Relaxed structures: CoB

A uniaxial stress strained CoB along [010]. Positive strain is tensile. The atoms and the rest of the lattice relaxed, so that the only stress is the imposed one.

CoB (Pnma), -2.4% uniaxial strain along [010], relaxed in PBE (GPAW):
{"group": "Pnma", "cell": {"a": 5.235, "b": 2.991, "c": 3.944}, "sites": [["B", "4c", 0.0321, 0.25, 0.6234], ["Co", "4c", 0.1771, 0.25, 0.1262]]}

CoB (Pnma), -1.2% uniaxial strain along [010], relaxed in PBE (GPAW):
{"group": "Pnma", "cell": {"a": 5.204, "b": 3.028, "c": 3.934}, "sites": [["B", "4c", 0.032, 0.25, 0.6235], ["Co", "4c", 0.177, 0.25, 0.1267]]}

CoB (Pnma), +1.2% uniaxial strain along [010], relaxed in PBE (GPAW):
{"group": "Pnma", "cell": {"a": 5.149, "b": 3.101, "c": 3.912}, "sites": [["B", "4c", 0.032, 0.25, 0.6241], ["Co", "4c", 0.1768, 0.25, 0.1273]]}

CoB (Pnma), +2.4% uniaxial strain along [010], relaxed in PBE (GPAW):
{"group": "Pnma", "cell": {"a": 5.125, "b": 3.138, "c": 3.9}, "sites": [["B", "4c", 0.032, 0.25, 0.6245], ["Co", "4c", 0.1768, 0.25, 0.1275]]}

CoB (Pnma), +2.4% uniaxial strain along [010], other dimensions held, relaxed in PBE (GPAW):
{"group": "Pnma", "cell": {"a": 5.175, "b": 3.138, "c": 3.923}, "sites": [["B", "4c", 0.0317, 0.25, 0.6237], ["Co", "4c", 0.177, 0.25, 0.1271]]}
